Computed properties of PdRhIn2 (Fm-3m)

PdRhIn2 was built from PdNiIn2 (Fm-3m) by replacing Ni by Rh.

How was it computed?
The geometry is from r2SCAN (our DFT code, 500 eV cutoff) under symmetry constraints. Values from PBEsol (our DFT code) follow a separate relaxation.

Computing times, on virtual CPUs of a shared Intel Xeon server
Method | k-points | One run
r2SCAN (our DFT code) | 11×11×11 | 49 s on 1 CPU
PBEsol (our DFT code) | 11×11×11 | 27 s on 1 CPU
SCAN (VASP) | 11×11×11 | not given
OFR2 (VASP) | 11×11×11 | not given
HSE06 (our DFT code) | 9×9×9 | 1.9 min on 6 CPUs
HISS+SOC (our DFT code) | 9×9×9 | 5 min on 16 CPUs
PBEsol+DMFT (w2dynamics) | 16×16×16 | not given
One run is the wall time to compute the 4-atom cell from scratch, at fixed geometry with those k-points, plus any analysis of its bands, orbitals and charges, which differs between methods. DMFT's k-points and times are for primitive cells, which can have fewer atoms, and one run covers its bands and all the iterations of its loop.

The plasma energy is the unscreened one, from the bands' slopes on the Fermi surface, which was sampled on a fine grid of its own, and not on the k-mesh. It is not the plasmon's energy, which is shifted by transitions between bands. Among metals that have been measured, Drude fits to optical data mostly come within 10% of such values for simple and noble metals. They are up to about 40% lower for transition metals and their compounds, and lower still for strongly correlated ones. The product ρλ of resistivity and mean free path follows from the Fermi surface alone, which was sampled on a fine grid of its own, and not on the k-mesh. It assumes one mean free path λ for all electrons, and gives neither ρ nor λ by itself. The smaller it is, the less resistivity a thin film's or wire's surfaces add. As a guide to real films it is rough: among metals that have been measured, fits to resistivity against thickness match it for some, and are larger for most, at times tenfold.

Where are the atoms?
data_PdRhIn2
_symmetry_space_group_name_H-M 'Fm-3m'
_symmetry_Int_Tables_number 225
_cell_length_a 6.473
_cell_length_b 6.473
_cell_length_c 6.473
_cell_angle_alpha 90
_cell_angle_beta 90
_cell_angle_gamma 90
loop_
_atom_site_label
_atom_site_fract_x
_atom_site_fract_y
_atom_site_fract_z
Rh1 0 0 0
Pd1 0 0 0.5
In1 0.25 0.25 0.25

What does the calculation predict?
Property | Method and value
Formation energy (eV/atom) | r2SCAN gives −0.512, PBEsol gives −0.452
Volume per atom (Å³) | r2SCAN gives 16.95, PBEsol gives 16.67
Drude plasma energy (mean over directions), in eV | r2SCAN gives 6.69, PBEsol gives 6.52
Resistivity times mean free path, ρλ (mean over directions), in 10⁻¹⁶ Ω m² | r2SCAN gives 8.90, PBEsol gives 8.81

It has no band gap in r2SCAN, and the states at the Fermi level are mainly Rh d and In p. It has none in HSE06 or HISS+SOC either. Dynamical mean-field theory (PBEsol+DMFT in w2dynamics; U = 4.5 eV and J = 0.67 eV on Rh d) describes the paramagnet at 600 K. Such results depend on U and J. The paramagnet is a Fermi liquid. It has a mass enhancement of 1.1 and no large unscreened d moment.

What is known of its stability?
At 0 K, PBEsol finds an imaginary vibration in a supercell of 256 atoms, which may only come from too few k-points.